PbMnPtO4 (Pbam)

The starting structure is that of Pb2PtO4 (Pbam), with the Pb on one of its sites replaced by Mn.

VASP relaxed the atoms and the lattice in PBE+U, with PBE PAW potentials (O, Mn_pv, Pt, Pb_d), a 520 eV cutoff, Gaussian smearing of 0.05 eV, U = 3.9 eV on Mn d and 4×2×4 k-points along the computed cell's own vectors. r2SCAN was run once at that geometry, with no U, from the same starting spins. The spins are collinear and spin–orbit coupling is left out, so no moment has an orbital part. An atom's moment is the part within a sphere round it, so the atoms' moments needn't add up to the cell's. In a test, such moments on V to Ni lay typically 0.2 to 0.4 μB from measured ordered moments. In a test, a search of spin orders like the one below ended with antiparallel spins for three in four known antiferromagnets, and with parallel ones for seven in eight ferromagnets.

Computing times, on virtual CPUs of a shared Intel Xeon server
Method | k-points | Work | Runs | Total CPU time
PBE+U (VASP) | 4×2×4 | 1 cell of 28 atoms, relaxed | 6 | 4.6 h
r2SCAN (VASP) | 4×2×4 | 1 cell of 28 atoms, fixed geometry | 1 | 84 min
A total includes any relaxation, mostly from another method's geometry, and further runs for band edges, spin states, other properties or references, whose cells and meshes can differ.

The atoms moved far, or the cell changed much in shape, as it relaxed. So its bonds may not be those of the starting structure. The PBE+U formation energy is against the pure elements, each relaxed by the same method but with no U on Mn. It includes the fitted corrections of Wang et al. (2021) that the Materials Project uses: −0.687 eV for each O and −1.668 eV for each Mn. In a test on known compounds, such values lay typically 0.05 eV per atom from measured enthalpies, and over 0.18 in one case of ten. It doesn't show whether the crystal is stable against other compounds.

The crystal is orthorhombic (Pbam). Its 28-atom cell in JSON:
{"lattice_angstrom": [[6.3456, 0.0, 0.0], [0.0, 9.8529, 0.0], [0.0, 0.0, 6.4306]], "species": ["O", "O", "O", "O", "O", "O", "O", "O", "O", "O", "O", "O", "O", "O", "O", "O", "Mn", "Mn", "Mn", "Mn", "Pt", "Pt", "Pt", "Pt", "Pb", "Pb", "Pb", "Pb"], "fractional": [[0.6951, 0.5415, 0.0], [0.3049, 0.4585, 0.0], [0.1951, 0.9585, 0.0], [0.8049, 0.0415, 0.0], [0.6823, 0.5572, 0.5], [0.3177, 0.4428, 0.5], [0.1823, 0.9428, 0.5], [0.8177, 0.0572, 0.5], [0.4041, 0.6991, 0.7711], [0.5959, 0.3009, 0.7711], [0.9041, 0.8009, 0.2289], [0.0959, 0.1991, 0.2289], [0.9041, 0.8009, 0.7711], [0.0959, 0.1991, 0.7711], [0.4041, 0.6991, 0.2289], [0.5959, 0.3009, 0.2289], [0.8304, 0.2569, 0.0], [0.1696, 0.7431, 0.0], [0.3304, 0.2431, 0.0], [0.6696, 0.7569, 0.0], [0.5, 0.5, 0.7535], [0.0, 0.0, 0.2465], [0.5, 0.5, 0.2465], [0.0, 0.0, 0.7535], [0.0437, 0.6729, 0.5], [0.9563, 0.3271, 0.5], [0.5437, 0.8271, 0.5], [0.4563, 0.1729, 0.5]]}

Spin moments in μB, in the same order of atoms:
PBE+U: −0.02 −0.02 0.02 0.02 0.00 0.00 0.00 0.00 0.00 0.00 0.00 0.00 0.00 0.00 0.00 0.00 4.59 4.59 −4.59 −4.59 0.01 −0.01 0.01 −0.01 −0.01 −0.01 0.01 0.01
r2SCAN: −0.04 −0.04 0.04 0.04 0.00 0.00 0.00 0.00 0.00 0.00 0.00 0.00 0.00 0.00 0.00 0.00 4.49 4.49 −4.49 −4.49 0.02 −0.02 0.02 −0.02 −0.02 −0.02 0.02 0.02

Net spin moment of the 28-atom cell: PBE+U gives 0.00 μB, r2SCAN gives 0.00 μB
Formation energy: PBE+U gives −1.391 eV/atom
Volume: PBE+U gives 14.36 Å³ per atom

In PBE+U the state given has antiparallel spins that cancel, and a gap at the computed k-points. Its spins started with sizes of 5 μB on Mn. The crystal was first relaxed from a start with parallel spins, and two other patterns of signs were then tried at that geometry. The lower lay 12 meV per atom of Mn below the first state, so it was relaxed in its turn and is the one given. The first had parallel spins, with a net moment of 20.00 μB for this cell. An order that wasn't tried may lie lower. The relaxation kept the symmetry of the atoms and their starting spins. Any distortions of under 0.02 Å were then averaged out.